Computed properties of Ni8AgIn3 (P-6m2)

The starting structure is that of Ni2In (P6_3/mmc), with 1/4 of the In replaced by Ag in one ordered arrangement.

Method
PBEsol: plane-wave DFT (VASP), gave the structure
PET-OMat-S: machine-learned potential, relaxed for itself
r2SCAN: meta-GGA DFT (VASP), at the PBEsol geometry
HLE17: meta-GGA DFT (VASP), at the PBEsol geometry

Computing times, on virtual CPUs of a shared Intel Xeon server
Method | k-points | One run
PBEsol (VASP) | 8×8×3 | 2.6 min on 2 CPUs
r2SCAN (VASP) | 8×8×3 | 4.1 min on 4 CPUs
HLE17 (VASP) | 8×8×3 | 5 min on 4 CPUs
PET-OMat-S | n/a | under 1 s on 1 CPU
One run is the wall time to compute the 12-atom cell from scratch, at fixed geometry with those k-points, plus any analysis of its bands, orbitals and charges, which differs between methods.

A machine-learned potential finds that this structure, once disturbed, distorts and gains at least 61 meV per atom. The properties listed below are for a state with no moment on Ni. HLE17 is the meta-GGA TPSS with its exchange raised by a quarter and its correlation halved, for band gaps. The density of states is a broadened average over interpolated bands, and can be 20% or more from the value at the Fermi level itself. A review of the runs doubts the density of states, as the average over energy may be far from the value at the Fermi level itself, and can even change the other way.

Properties
Formation energy (eV/atom): PBEsol gives 0.050, PET-OMat-S gives 0.072
Volume per atom (Å³): PBEsol gives 13.24, PET-OMat-S gives 13.81
Density of states within 0.4 eV of E_F (states/eV per atom): PBEsol gives 1.04, r2SCAN gives 0.95, HLE17 gives 0.72

It has no band gap in PBEsol, and the states at the Fermi level are mainly Ni d.

Stability
At 0 K, PET-OMat-S finds it unstable, with imaginary vibration at the zone centre (down to 73i cm⁻¹). In PBEsol it is unstable against its elements.

Structure
Hexagonal, P-6m2 (No. 187), with a = 4.250 Å, c = 10.156 Å
Ni 2i (2/3, 1/3, 0.1267), 2i (2/3, 1/3, 0.3789), 1c (1/3, 2/3, 0), 2g (0, 0, 0.2527), 1d (1/3, 2/3, 1/2)
Ag 1b (0, 0, 1/2)
In 2h (1/3, 2/3, 0.2522), 1a (0, 0, 0)